Orthorhombic RhIn2 from first principles

This crystal was derived from PdIn2 (Fm-3m; itself a constructed crystal) by replacing Pd by Rh, then relaxing it anew from a structure of space group Pnma.

Method
r2SCAN: meta-GGA DFT, gave the structure
HSE06: hybrid DFT, relaxed for itself
PBEsol: plane-wave DFT, relaxed for itself
PET-OMat-S: machine-learned potential, relaxed for itself

Computing times, on virtual CPUs of a shared Intel Xeon server
Method | k-points | One run
r2SCAN | 4×9×3 | 3.2 min on 1 CPU
PBEsol | 4×9×3 | 1.9 min on 1 CPU
r2SCAN+D3(BJ)-ATM | 4×9×3 | 2.8 min on 2 CPUs
HSE06 | 4×9×3 | 1.8 min on 8 CPUs
PET-OMat-S | n/a | under 1 s on 1 CPU
One run is the wall time to compute the 12-atom cell from scratch, at fixed geometry with those k-points, plus any analysis of its bands, orbitals and charges, which differs between methods.

The cell's proportions changed by 26% as it relaxed. r2SCAN: This metal's shear constants change too much with the k-mesh or smearing to give. HSE06 tends to make a metal's bands too wide and its moments too large, so a GGA is often nearer to measurement. The density of states is a broadened average over interpolated bands, and can be 20% or more from the value at the Fermi level itself.

Properties
Formation energy (eV/atom): r2SCAN gives −0.404, HSE06 gives −0.500, PBEsol gives −0.330, PET-OMat-S gives −0.300
Volume per atom (Å³): r2SCAN gives 19.64, HSE06 gives 19.57, PBEsol gives 19.10, PET-OMat-S gives 20.07
Bulk modulus (GPa): r2SCAN gives 86, PBEsol gives 97, PET-OMat-S gives 83
Density of states within 0.4 eV of E_F (states/eV per atom): r2SCAN gives 0.35, HSE06 gives 0.30, PBEsol gives 0.34

It has no band gap in r2SCAN, and the states at the Fermi level are mainly In p and Rh d. It has none in HSE06 either.

Stability
At 0 K, PBEsol finds no imaginary vibration at the zone centre.

Structure
data_RhIn2
_symmetry_space_group_name_H-M 'Pnma'
_symmetry_Int_Tables_number 62
_cell_length_a 6.556
_cell_length_b 3.817
_cell_length_c 9.42
_cell_angle_alpha 90
_cell_angle_beta 90
_cell_angle_gamma 90
loop_
_atom_site_label
_atom_site_fract_x
_atom_site_fract_y
_atom_site_fract_z
Rh1 0.215 0.25 0.8293
In1 0.1697 0.75 0.0447
In2 0.4901 0.25 0.1825